ScPS2Se2 (C2)

ScPS2Se2 was derived from InPS2Se2 (C2) by replacing In by Sc.

We optimised the atoms and lattice with plane-wave r2SCAN in our DFT code, keeping the symmetry. We then ran the hybrid HSE06 (our DFT code) on the result. For comparison we relaxed it with PBEsol (our DFT code).

Computing times, on virtual CPUs of a shared AMD EPYC server
Method | k-points | One run
r2SCAN (our DFT code) | 5×5×6 | 56 s on 1 CPU
PBEsol (our DFT code) | 5×5×6 | 32 s on 1 CPU
r2SCAN+D3(BJ) (our DFT code) | 5×5×6 | 28 s on 1 CPU
DD-RSH-CAM (VASP) | 3×3×4 | not given
HSE06 (our DFT code) | 3×3×3 | 40 s on 1 CPU
RPA@r2SCAN (VASP) | n/a | not given
One run is the wall time to compute the 6-atom cell from scratch, at fixed geometry with those k-points, plus any analysis of its bands, orbitals and charges, which differs between methods. One run of DD-RSH-CAM (VASP) leaves out the run for its permittivity. Semilocal runs correct the energies, forces and stresses of HSE06 (our DFT code) for a coarse k-mesh, and a single run's time leaves them out. The RPA's time for a cell covers about twenty starts of its program, on the primitive cell and several k-meshes, which count as one run.

An atom moved by 1.0 Å as the cell relaxed, so its bonds may not be those that it was built with. The cell's proportions changed by 43% as it relaxed. The formation energy's elemental references include orthorhombic P and the S8 molecule. The HSE06 k-mesh is coarse, which can put its gap about 0.05 eV off.

{"space_group": "C2 (No. 5)", "abc_angstrom": [8.092, 7.659, 6.3], "angles": [90, 129.2, 90], "sites": [["P", "2b", 0, 0.725, 0.5], ["S", "4c", 0.2913, 0.0759, 0.4965], ["Se", "4c", 0.2964, 0.3682, 0.1009], ["Sc", "2a", 0, 0.1283, 0]]}

Sc has 2 S at 2.49 and 4 Se at 2.76 to 2.90 Å; P has 2 S at 2.03 and 2 Se at 2.24 Å.

Property | r2SCAN | HSE06 | PBEsol
Band gap (eV) | 1.27 | 1.91 | 0.84
Formation energy (eV/atom) | −0.912 | n/a | −0.770
Volume per atom (Å³) | 25.21 | n/a | 23.88
Bulk modulus (GPa) | n/a | n/a | 28
Harmonic-mean electron mass (m_e) | 1.016 | 0.937 | 0.825
Harmonic-mean hole mass (m_e) | 1.22 | 1.17 | 1.08

In r2SCAN the gap is direct; the valence edge is mainly Se p and S p; the conduction edge is mainly Sc d and P s.

At 0 K, r2SCAN finds no imaginary vibration at the zone centre. The RPA's numerical error is about 5 meV per atom in a crystal with a clear gap and 15 in one without, or at times three times that, so it doesn't resolve smaller differences. In RPA@r2SCAN (VASP), at the r2SCAN geometry, this crystal's formation energy from the elements is −0.906 eV/atom.